Relaxed structures: Pb2CGe

Superlattices of Pb2CGe and Pb2CSn were built with (0001) interfaces. Each has n planes of Ge and then n of Sn, and n was varied. Indices refer to the conventional cell of the ordered crystal (P63mc). Each stands free: its atoms and lattice relaxed, so the two kinds of layer share one in-plane lattice. The two pure crystals are given unstrained, in the same structure.

Pb4C2SnGe (P3m1), 2 + 2 superlattice, unstable to distortion according to a learned potential, relaxed in PBE (GPAW):
{"group": "P3m1", "cell": {"a": 3.681, "c": 35.034}, "sites": [["C", "1b", "1/3", "2/3", 0.1157], ["C", "1b", "1/3", "2/3", 0.6347], ["C", "1c", "2/3", "1/3", 0.3766], ["C", "1c", "2/3", "1/3", 0.8823], ["Ge", "1a", 0, 0, 0.0046], ["Ge", "1a", 0, 0, 0.7717], ["Pb", "1a", 0, 0, 0.0926], ["Pb", "1a", 0, 0, 0.3522], ["Pb", "1a", 0, 0, 0.6103], ["Pb", "1a", 0, 0, 0.8562], ["Pb", "1b", "1/3", "2/3", 0.183], ["Pb", "1b", "1/3", "2/3", 0.7007], ["Pb", "1c", "2/3", "1/3", 0.4425], ["Pb", "1c", "2/3", "1/3", 0.9468], ["Sn", "1a", 0, 0, 0.2626], ["Sn", "1a", 0, 0, 0.5194]]}
